Relaxed structures: ZrAs

One point defect at a time was put into ZrAs: As vacancy; Zr vacancy; Zr interstitial. The perfect cell has 32 atoms. Its lattice was held, and the atoms relaxed.

ZrAs (Fm-3m), relaxed in LDA (Quantum ESPRESSO):
{"group": "Fm-3m", "cell": {"a": 5.37}, "sites": [["As", "4a", 0, 0, 0], ["Zr", "4b", 0, 0, 0.5]]}

A neutral As vacancy in ZrAs (Fm-3m), 32-atom cell, relaxed in LDA (Quantum ESPRESSO):
{"group": "Im-3m", "cell": {"a": 10.74}, "sites": [["As", "6b", 0, 0, 0.5], ["As", "24h", 0, 0.2486, 0.2486], ["Zr", "8c", 0.25, 0.25, 0.25], ["Zr", "12d", 0, 0.25, 0.5], ["Zr", "12e", 0, 0, 0.2592]]}

A neutral Zr vacancy in ZrAs (Fm-3m), 32-atom cell, relaxed in LDA (Quantum ESPRESSO):
{"group": "Im-3m", "cell": {"a": 10.74}, "sites": [["As", "8c", 0.25, 0.25, 0.25], ["As", "12d", 0, 0.25, 0.5], ["As", "12e", 0, 0, 0.2399], ["Zr", "6b", 0, 0, 0.5], ["Zr", "24h", 0, 0.2492, 0.2492]]}

A neutral Zr interstitial in ZrAs (Fm-3m), 32-atom cell, relaxed in LDA (Quantum ESPRESSO):
{"group": "I-43m", "cell": {"a": 10.74}, "sites": [["As", "8c", 0.1306, 0.1306, 0.1306], ["As", "24g", 0.1181, 0.3774, 0.3774], ["Zr", "2a", 0, 0, 0], ["Zr", "8c", 0.1482, 0.1482, 0.8518], ["Zr", "24g", 0.1225, 0.3725, 0.6275]]}
